Computed properties of Ba2PbGeO6 (P4/mmm)

Ba2PbGeO6 was derived from Ba2TiSnO6 (Pmm2; itself made from BaTiO3 by substitution) by replacing Ti by Pb, then replacing Sn by Ge.

VASP relaxed the cell in r2SCAN, with PBE PAW potentials (O, Ge_d, Ba_sv_GW, Pb_d), a 520 eV cutoff, Gaussian smearing of 0.1 eV. A copy was also relaxed with the machine-learned potential MACE-MPA-0.

Computing times, on virtual CPUs of a shared Intel Xeon server
Method | k-points | One run
r2SCAN (VASP) | 8×6×6 | not given
r2SCAN (GPAW) | 8×6×6 | 5.1 min on 8 CPUs
r2SCAN+rVV10 (VASP) | 8×6×6 | not given
HSE06 (VASP) | 5×3×3 | not given
MACE-MPA-0 | n/a | under 1 s on 1 CPU
One run is the wall time to compute the 10-atom cell from scratch, at fixed geometry with those k-points, plus any analysis of its bands, orbitals and charges, which differs between methods.

A machine-learned potential finds that this structure, once disturbed, distorts and gains at least 24 meV per atom. The density of states is a broadened average over interpolated bands, and can be 20% or more from the value at the Fermi level itself.

data_Ba2PbGeO6
_symmetry_space_group_name_H-M 'P4/mmm'
_symmetry_Int_Tables_number 123
_cell_length_a 5.775
_cell_length_b 5.775
_cell_length_c 4.167
_cell_angle_alpha 90
_cell_angle_beta 90
_cell_angle_gamma 90
loop_
_atom_site_label
_atom_site_fract_x
_atom_site_fract_y
_atom_site_fract_z
O1 0.2674 0.2674 0.5
O2 0 0 0
O3 0.5 0.5 0
Pb1 0 0 0.5
Ge1 0.5 0.5 0.5
Ba1 0 0.5 0

At 0 K, MACE-MPA-0 finds it unstable, with imaginary vibration at the zone centre (down to 264i cm⁻¹).

Method | Formation energy (eV/atom) | Volume per atom (Å³) | Bulk modulus (GPa) | Density of states at E_F (states/eV per atom)
r2SCAN | −2.145 | 13.90 | n/a | 0.27
MACE-MPA-0 | −2.008 | 14.48 | 119 | n/a

It has no band gap in r2SCAN, and the states at the Fermi level are mainly O p.